Crystal record: K2VTa6O18 (C2/m)

The starting structure is that of Tl2TiTa6O18 (C2), with Ti replaced by V, and Tl replaced by K.

VASP relaxed the atoms and the lattice in PBE+U, with PBE PAW potentials (O, K_sv, V_pv, Ta_pv), a 520 eV cutoff, Gaussian smearing of 0.05 eV, U = 3.25 eV on V d and 4×4×3 k-points along the computed cell's own vectors. r2SCAN was run once at that geometry, with no U, from the same starting spins. The spins are collinear and spin–orbit coupling is left out, so no moment has an orbital part. An atom's moment is the part within a sphere round it, so the atoms' moments needn't add up to the cell's. In a test, such moments on V to Ni lay typically 0.2 to 0.4 μB from measured ordered moments.

Computing times, on virtual CPUs of a shared server
Method | k-points | Work | Runs | Total CPU time
PBE+U (VASP) | 4×4×3 | 1 cell of 27 atoms, relaxed | 19 | 26 h
r2SCAN (VASP) | 4×4×3 | 1 cell of 27 atoms, fixed geometry | 1 | 3.2 h
A total includes any relaxation, mostly from another method's geometry, and further runs for band edges, spin states, other properties or references, whose cells and meshes can differ.

The PBE+U formation energy is against the pure elements, each relaxed by the same method but with no U on V. It includes the fitted corrections of Wang et al. (2021) that the Materials Project uses: −0.687 eV for each O and −1.700 eV for each V. In a test on known compounds, such values lay typically 0.05 eV per atom from measured enthalpies, and over 0.18 in one case of ten. It doesn't show whether the crystal is stable against other compounds.

The crystal is monoclinic (C2/m). Its 27-atom cell in JSON:
{"lattice_angstrom": [[6.5772, -3.8028, 0.0524], [6.5772, 3.8028, 0.0524], [0.0402, 0.0, 8.2926]], "species": ["O", "O", "O", "O", "O", "O", "O", "O", "O", "O", "O", "O", "O", "O", "O", "O", "O", "O", "K", "K", "V", "Ta", "Ta", "Ta", "Ta", "Ta", "Ta"], "fractional": [[0.4524, 0.0944, 0.1627], [0.1027, 0.4441, 0.1627], [0.4525, 0.4442, 0.1616], [0.5559, 0.8972, 0.8357], [0.9055, 0.5475, 0.8357], [0.5558, 0.5474, 0.8368], [0.8612, 0.2791, 0.101], [0.2874, 0.8529, 0.101], [0.8597, 0.8514, 0.0996], [0.147, 0.7125, 0.8973], [0.7209, 0.1387, 0.8973], [0.1485, 0.1402, 0.8988], [0.1245, 0.7504, 0.3633], [0.7588, 0.1162, 0.3633], [0.1209, 0.1125, 0.363], [0.8838, 0.2412, 0.635], [0.2495, 0.8754, 0.635], [0.8874, 0.8791, 0.6353], [0.3415, 0.3332, 0.7116], [0.6668, 0.6584, 0.2867], [0.0041, 0.9958, 0.4992], [0.1708, 0.6605, 0.1534], [0.6688, 0.1625, 0.1534], [0.1709, 0.1626, 0.1497], [0.8374, 0.3311, 0.845], [0.3394, 0.8291, 0.845], [0.8373, 0.829, 0.8487]]}

Spin moments in μB, in the same order of atoms:
PBE+U: 0.00 0.00 0.00 0.00 0.00 0.00 0.00 0.00 0.00 0.00 0.00 0.00 0.00 0.00 −0.03 0.00 0.00 −0.03 0.00 0.00 0.98 0.01 0.01 0.00 0.01 0.01 0.00
r2SCAN: 0.00 0.00 0.00 0.00 0.00 0.00 0.00 0.00 0.00 0.00 0.00 0.00 0.00 0.00 −0.03 0.00 0.00 −0.03 0.00 0.00 0.96 0.02 0.02 0.00 0.02 0.02 0.00

Net spin moment of the 27-atom cell: PBE+U gives 1.00 μB, r2SCAN gives 1.00 μB
Formation energy: PBE+U gives −3.171 eV/atom
Volume: PBE+U gives 15.36 Å³ per atom

In PBE+U the state given has parallel spins, and a gap at the computed k-points. Its spins started with sizes of 3 μB on V. The crystal was relaxed from a start with parallel spins. No other order was tried, so the true one is left open. While the symmetry was kept, the lowest of these states had partly filled d levels and no gap. So it was relaxed again with no symmetry, which lets the d orbitals fill otherwise. That lowered it by 17 meV per atom, and gave the structure and values here. The orders weren't compared again. Any distortions of under 0.02 Å were then averaged out. The crystal started in the space group C2 and ended in C2/m. That change may belong to this one state at 0 K, and need not be seen in a sample.